Relaxed structures: Nb4B2SnS

One point defect at a time was put into Nb4B2SnS: S vacancy; B-on-S antisite. The perfect cell has 32 atoms. Its lattice was held, and the atoms relaxed.

Nb4B2SnS (P-6m2), relaxed in PBEsol:
{"group": "P-6m2", "cell": {"a": 3.299, "c": 12.674}, "sites": [["B", "2i", "2/3", "1/3", 0.2698], ["Nb", "2g", 0, 0, 0.3668], ["Nb", "2h", "1/3", "2/3", 0.1786], ["S", "1d", "1/3", "2/3", 0.5], ["Sn", "1a", 0, 0, 0]]}

Nb4B2SnS (P-6m2), relaxed in r2SCAN+D3(BJ):
{"group": "P-6m2", "cell": {"a": 3.317, "c": 12.677}, "sites": [["B", "2i", "2/3", "1/3", 0.2693], ["Nb", "2g", 0, 0, 0.3654], ["Nb", "2h", "1/3", "2/3", 0.1783], ["S", "1d", "1/3", "2/3", 0.5], ["Sn", "1a", 0, 0, 0]]}

A neutral S vacancy in Nb4B2SnS (P-6m2), 32-atom cell, relaxed in r2SCAN:
{"group": "P-6m2", "cell": {"a": 6.671, "c": 12.726}, "sites": [["B", "2i", "2/3", "1/3", 0.2715], ["B", "6n", 0.1661, 0.3323, 0.2719], ["Nb", "2g", 0, 0, 0.1813], ["Nb", "2h", "1/3", "2/3", 0.366], ["Nb", "6n", 0.3399, 0.1699, 0.3661], ["Nb", "6n", 0.5, 0.0001, 0.1787], ["S", "3k", 0.5004, 0.0008, 0.5], ["Sn", "1c", "1/3", "2/3", 0], ["Sn", "3j", 0.3336, 0.1668, 0]]}

A neutral S vacancy in Nb4B2SnS (P-6m2), 32-atom cell, relaxed in PBEsol:
{"group": "P-6m2", "cell": {"a": 6.599, "c": 12.674}, "sites": [["B", "2i", "2/3", "1/3", 0.272], ["B", "6n", 0.1662, 0.3325, 0.272], ["Nb", "2g", 0, 0, 0.1804], ["Nb", "2h", "1/3", "2/3", 0.3677], ["Nb", "6n", 0.3386, 0.1693, 0.3677], ["Nb", "6n", 0.5001, 0.0003, 0.1782], ["S", "3k", 0.5005, 0.001, 0.5], ["Sn", "1c", "1/3", "2/3", 0], ["Sn", "3j", 0.3336, 0.1668, 0]]}

A neutral S vacancy in Nb4B2SnS (P-6m2), 32-atom cell, relaxed in r2SCAN+D3(BJ):
{"group": "P-6m2", "cell": {"a": 6.633, "c": 12.677}, "sites": [["B", "2i", "2/3", "1/3", 0.2718], ["B", "6n", 0.1661, 0.3323, 0.2717], ["Nb", "2g", 0, 0, 0.1805], ["Nb", "2h", "1/3", "2/3", 0.3663], ["Nb", "6n", 0.3387, 0.1693, 0.3667], ["Nb", "6n", 0.5001, 0.0003, 0.1782], ["S", "3k", 0.5003, 0.0006, 0.5], ["Sn", "1c", "1/3", "2/3", 0], ["Sn", "3j", 0.3337, 0.1668, 0]]}

A neutral B-on-S antisite in Nb4B2SnS (P-6m2), 32-atom cell, relaxed in r2SCAN:
{"group": "P-6m2", "cell": {"a": 6.671, "c": 12.726}, "sites": [["B", "1b", 0, 0, 0.5], ["B", "2i", "2/3", "1/3", 0.2745], ["B", "6n", 0.1658, 0.3316, 0.2717], ["Nb", "2g", 0, 0, 0.18], ["Nb", "2h", "1/3", "2/3", 0.3663], ["Nb", "6n", 0.3228, 0.1614, 0.3721], ["Nb", "6n", 0.5003, 0.0006, 0.1798], ["S", "3k", 0.0014, 0.5007, 0.5], ["Sn", "1c", "1/3", "2/3", 0], ["Sn", "3j", 0.3348, 0.1674, 0]]}

A neutral B-on-S antisite in Nb4B2SnS (P-6m2), 32-atom cell, relaxed in PBEsol:
{"group": "P-6m2", "cell": {"a": 6.599, "c": 12.674}, "sites": [["B", "1b", 0, 0, 0.5], ["B", "2i", "2/3", "1/3", 0.2747], ["B", "6n", 0.1659, 0.3318, 0.272], ["Nb", "2g", 0, 0, 0.1798], ["Nb", "2h", "1/3", "2/3", 0.3678], ["Nb", "6n", 0.3241, 0.1621, 0.3729], ["Nb", "6n", 0.5004, 0.0008, 0.1794], ["S", "3k", 0.0012, 0.5006, 0.5], ["Sn", "1c", "1/3", "2/3", 0], ["Sn", "3j", 0.3344, 0.1672, 0]]}

A neutral B-on-S antisite in Nb4B2SnS (P-6m2), 32-atom cell, relaxed in r2SCAN+D3(BJ):
{"group": "P-6m2", "cell": {"a": 6.633, "c": 12.677}, "sites": [["B", "1f", "2/3", "1/3", 0.5], ["B", "2h", "1/3", "2/3", 0.2744], ["B", "6n", 0.335, 0.1675, 0.2715], ["Nb", "2g", 0, 0, 0.3665], ["Nb", "2i", "2/3", "1/3", 0.1794], ["Nb", "6n", 0.167, 0.334, 0.1793], ["Nb", "6n", 0.5051, 0.0103, 0.3722], ["S", "3k", 0.166, 0.3319, 0.5], ["Sn", "1a", 0, 0, 0], ["Sn", "3j", 0.0014, 0.5007, 0]]}
